Trigonal V3Te4Se2 from first principles

This crystal was modelled from V3S4Se2 (P3m1) by replacing S by Te.

Structure relaxed by rVV10 in our DFT code. Also run on that structure: TM (VASP). Relaxed separately: the hybrid HSE06+D3(BJ) (our DFT code) and r2SCAN+D3(BJ) (our DFT code).

Computing times, on virtual CPUs of a shared Intel Xeon server
Method | k-points | One run
rVV10 (our DFT code) | 10×10×2 | 2.5 min on 4 CPUs
r2SCAN+D3(BJ) (our DFT code) | 10×10×2 | 3 min on 2 CPUs
TM (VASP) | 10×10×2 | not given
MS0 (VASP) | 10×10×2 | not given
HSE06+D3(BJ) (our DFT code) | 10×10×2 | 6.6 min on 16 CPUs
PBEsol+DMFT (w2dynamics) | 10×10×2 | not given
One run is the wall time to compute the 9-atom cell from scratch, at fixed geometry with those k-points, plus any analysis of its bands, orbitals and charges, which differs between methods. DMFT's k-points and times are for primitive cells, which can have fewer atoms, and one run covers its bands and all the iterations of its loop.

A machine-learned potential finds that this structure, once disturbed, distorts and gains at least 18 meV per atom. HSE06+D3(BJ) (our DFT code): In tests on layered crystals, this functional made a layer's own lattice about 1% too small, and put the layers about 3% too close. HSE06+D3(BJ) tends to make a metal's bands too wide and its moments too large, so a GGA is often nearer to measurement. TM is Tao and Mo's meta-GGA, which comes from an expansion of the density matrix. The density of states is a broadened average over interpolated bands, and can be 20% or more from the value at the Fermi level itself. The spins were started parallel, and another order may lie lower. The geometry comes from the rVV10 functional, which tends to make lattice constants too large, by up to about 3%.

Method | Formation energy (eV/atom) | Spin moment per atom (μB) | Volume per atom (Å³) | Density of states at E_F (states/eV per atom)
rVV10 | −0.333 | 0.33 | 25.31 | 0.38
HSE06+D3(BJ) | −0.529 | 0.34 | 22.52 | 0.12
r2SCAN+D3(BJ) | −0.503 | 0.34 | 24.56 | 0.21
TM | n/a | 0.34 | n/a | 0.31

It has no band gap in rVV10, and the states at the Fermi level are mainly V d. It has none in HSE06+D3(BJ) either. Dynamical mean-field theory (PBEsol+DMFT in w2dynamics; U = 5.8 eV and J = 0.64 eV on V d; a static U of 3 eV on Se p and 2 eV on Te p) describes the paramagnet at 600 K. Such results depend on U and J, and some true Mott insulators stay metals. The paramagnet is a metal whose quasiparticles are damped, so its mass enhancement is rough. It has a mass enhancement of 1.9 and unscreened d moments of up to 0.9 μB.

The crystal is trigonal (P3m1). Its primitive cell in POSCAR format:
V3Te4Se2
1.0
3.5645 0 0
-1.7823 3.087 0
0 0 20.7029
Te V Se
4 3 2
Direct
0 0 0.5966
0 0 0.7685
0.3333 0.6667 0.2571
0.3333 0.6667 0.4293
0 0 0.0003
0 0 0.3432
0.3333 0.6667 0.6827
0.3333 0.6667 0.0755
0.3333 0.6667 0.925